Relaxed structures: CoPt2Ni

In CoPt2Ni, every Pt atom was replaced by Al, Cu, Ru or Pd. Each began in the structure of CoPt2Ni, and the atoms and the lattice relaxed within its symmetry.

CoPt2Ni (Cm), spin-polarized, relaxed in optB88-vdW (SIESTA):
{"group": "Cm", "cell": {"a": 8.959, "b": 2.713, "c": 4.551, "beta": 102.46}, "sites": [["Co", "2a", 0.4915, 0.5, 0.0078], ["Ni", "2a", 0.2589, 0, 0.7431], ["Pt", "2a", 0.0064, 0.5, 0.5253], ["Pt", "2a", 0.2432, 0.5, 0.2238]]}

CoCu2Ni (Cm), spin-polarized, relaxed in optB88-vdW (SIESTA):
{"group": "Cm", "cell": {"a": 8.286, "b": 2.49, "c": 4.42, "beta": 99.06}, "sites": [["Co", "2a", 0.0028, 0, 0.0165], ["Cu", "2a", 0.2508, 0, 0.7428], ["Cu", "2a", 0.4984, 0, 0.507], ["Ni", "2a", 0.248, 0.5, 0.2337]]}

CoRu2Ni (Cm), spin-polarized, relaxed in optB88-vdW (SIESTA):
{"group": "Cm", "cell": {"a": 8.651, "b": 2.625, "c": 4.434, "beta": 100.38}, "sites": [["Co", "2a", 0.4991, 0.5, 0.9912], ["Ni", "2a", 0.253, 0, 0.7602], ["Ru", "2a", 0.0007, 0.5, 0.4999], ["Ru", "2a", 0.2472, 0.5, 0.2488]]}

CoPd2Ni (Cm), spin-polarized, relaxed in optB88-vdW (SIESTA):
{"group": "Cm", "cell": {"a": 8.905, "b": 2.683, "c": 4.547, "beta": 102.99}, "sites": [["Co", "2a", 0.4881, 0.5, 0.0027], ["Ni", "2a", 0.2616, 0, 0.7482], ["Pd", "2a", 0.0078, 0.5, 0.522], ["Pd", "2a", 0.2425, 0.5, 0.2271]]}

CoCu2Ni (Cm), held on the lattice of CoPt2Ni, spin-polarized, relaxed in PBEsol (GPAW):
{"group": "Cm", "cell": {"a": 8.792, "b": 2.668, "c": 4.505, "beta": 101.4}, "sites": [["Co", "2a", 0.4945, 0.5, 0.9771], ["Cu", "2a", 0.0029, 0.5, 0.4912], ["Cu", "2a", 0.2484, 0.5, 0.2586], ["Ni", "2a", 0.2542, 0, 0.773]]}

CoCu2Ni (Cm), held on the lattice of CoPt2Ni, spin-polarized, relaxed in optB88-vdW (SIESTA):
{"group": "Cm", "cell": {"a": 8.961, "b": 2.713, "c": 4.549, "beta": 102.5}, "sites": [["Co", "2a", 0.494, 0.5, 0.9717], ["Cu", "2a", 0.0032, 0.5, 0.4854], ["Cu", "2a", 0.2485, 0.5, 0.2652], ["Ni", "2a", 0.2543, 0, 0.7777]]}
